Relaxed structures: Hf2TiVN4

A uniaxial stress strained Hf2TiVN4 along [100]. Positive strain is tensile. The atoms and the rest of the lattice relaxed, so that the only stress is the imposed one.

Hf2TiVN4 (P4mm), unstable to distortion according to a learned potential, relaxed in PBEsol (VASP):
{"group": "P4mm", "cell": {"a": 3.081, "c": 8.681}, "sites": [["Hf", "1a", 0, 0, 0.9842], ["Hf", "1b", 0.5, 0.5, 0.2617], ["N", "1a", 0, 0, 0.2531], ["N", "1a", 0, 0, 0.7439], ["N", "1b", 0.5, 0.5, 0.5066], ["N", "1b", 0.5, 0.5, 0.997], ["Ti", "1a", 0, 0, 0.5156], ["V", "1b", 0.5, 0.5, 0.7378]]}

Hf2TiVN4 (P4mm), -1.2% uniaxial strain along [100], relaxed in r2SCAN (VASP):
{"group": "Pmm2", "cell": {"a": 3.06, "b": 3.11, "c": 8.795}, "sites": [["Hf", "1a", 0, 0, 0.9811], ["Hf", "1d", 0.5, 0.5, 0.2631], ["N", "1a", 0, 0, 0.2514], ["N", "1a", 0, 0, 0.745], ["N", "1d", 0.5, 0.5, 0.504], ["N", "1d", 0.5, 0.5, 0.9994], ["Ti", "1a", 0, 0, 0.5196], ["V", "1d", 0.5, 0.5, 0.7363]]}

Hf2TiVN4 (P4mm), -1.2% uniaxial strain along [100], relaxed in PBEsol (VASP):
{"group": "Pmm2", "cell": {"a": 3.044, "b": 3.096, "c": 8.695}, "sites": [["Hf", "1a", 0, 0, 0.9841], ["Hf", "1d", 0.5, 0.5, 0.2618], ["N", "1a", 0, 0, 0.2531], ["N", "1a", 0, 0, 0.7439], ["N", "1d", 0.5, 0.5, 0.5066], ["N", "1d", 0.5, 0.5, 0.9971], ["Ti", "1a", 0, 0, 0.5158], ["V", "1d", 0.5, 0.5, 0.7376]]}

Hf2TiVN4 (P4mm), -2.4% uniaxial strain along [100], relaxed in r2SCAN (VASP):
{"group": "Pmm2", "cell": {"a": 3.023, "b": 3.125, "c": 8.811}, "sites": [["Hf", "1a", 0, 0, 0.9809], ["Hf", "1d", 0.5, 0.5, 0.2632], ["N", "1a", 0, 0, 0.2513], ["N", "1a", 0, 0, 0.7451], ["N", "1d", 0.5, 0.5, 0.5039], ["N", "1d", 0.5, 0.5, 0.9997], ["Ti", "1a", 0, 0, 0.5199], ["V", "1d", 0.5, 0.5, 0.7361]]}

Hf2TiVN4 (P4mm), -2.4% uniaxial strain along [100], relaxed in PBEsol (VASP):
{"group": "Pmm2", "cell": {"a": 3.008, "b": 3.112, "c": 8.708}, "sites": [["Hf", "1a", 0, 0, 0.984], ["Hf", "1d", 0.5, 0.5, 0.2617], ["N", "1a", 0, 0, 0.2531], ["N", "1a", 0, 0, 0.7439], ["N", "1d", 0.5, 0.5, 0.5066], ["N", "1d", 0.5, 0.5, 0.9971], ["Ti", "1a", 0, 0, 0.5159], ["V", "1d", 0.5, 0.5, 0.7377]]}

Hf2TiVN4 (P4mm), -3.6% uniaxial strain along [100], relaxed in r2SCAN (VASP):
{"group": "Pmm2", "cell": {"a": 2.985, "b": 3.141, "c": 8.826}, "sites": [["Hf", "1a", 0, 0, 0.9807], ["Hf", "1d", 0.5, 0.5, 0.2633], ["N", "1a", 0, 0, 0.2511], ["N", "1a", 0, 0, 0.7452], ["N", "1d", 0.5, 0.5, 0.5038], ["N", "1d", 0.5, 0.5, 0.9999], ["Ti", "1a", 0, 0, 0.5202], ["V", "1d", 0.5, 0.5, 0.7359]]}

Hf2TiVN4 (P4mm), -3.6% uniaxial strain along [100], relaxed in PBEsol (VASP):
{"group": "Pmm2", "cell": {"a": 2.971, "b": 3.129, "c": 8.719}, "sites": [["Hf", "1a", 0, 0, 0.9841], ["Hf", "1d", 0.5, 0.5, 0.2616], ["N", "1a", 0, 0, 0.2532], ["N", "1a", 0, 0, 0.7439], ["N", "1d", 0.5, 0.5, 0.5067], ["N", "1d", 0.5, 0.5, 0.997], ["Ti", "1a", 0, 0, 0.5158], ["V", "1d", 0.5, 0.5, 0.7377]]}

Hf2TiVN4 (P4mm), -3.6% uniaxial strain along [100], other dimensions held, relaxed in r2SCAN (VASP):
{"group": "Pmm2", "cell": {"a": 2.985, "b": 3.097, "c": 8.778}, "sites": [["Hf", "1a", 0, 0, 0.9813], ["Hf", "1d", 0.5, 0.5, 0.2627], ["N", "1a", 0, 0, 0.2513], ["N", "1a", 0, 0, 0.7449], ["N", "1d", 0.5, 0.5, 0.5041], ["N", "1d", 0.5, 0.5, 0.9998], ["Ti", "1a", 0, 0, 0.5194], ["V", "1d", 0.5, 0.5, 0.7365]]}

Hf2TiVN4 (P4mm), -3.6% uniaxial strain along [100], other dimensions held, relaxed in PBEsol (VASP):
{"group": "Pmm2", "cell": {"a": 2.971, "b": 3.081, "c": 8.681}, "sites": [["Hf", "1a", 0, 0, 0.9847], ["Hf", "1d", 0.5, 0.5, 0.261], ["N", "1a", 0, 0, 0.2534], ["N", "1a", 0, 0, 0.7437], ["N", "1d", 0.5, 0.5, 0.5069], ["N", "1d", 0.5, 0.5, 0.9967], ["Ti", "1a", 0, 0, 0.5151], ["V", "1d", 0.5, 0.5, 0.7384]]}
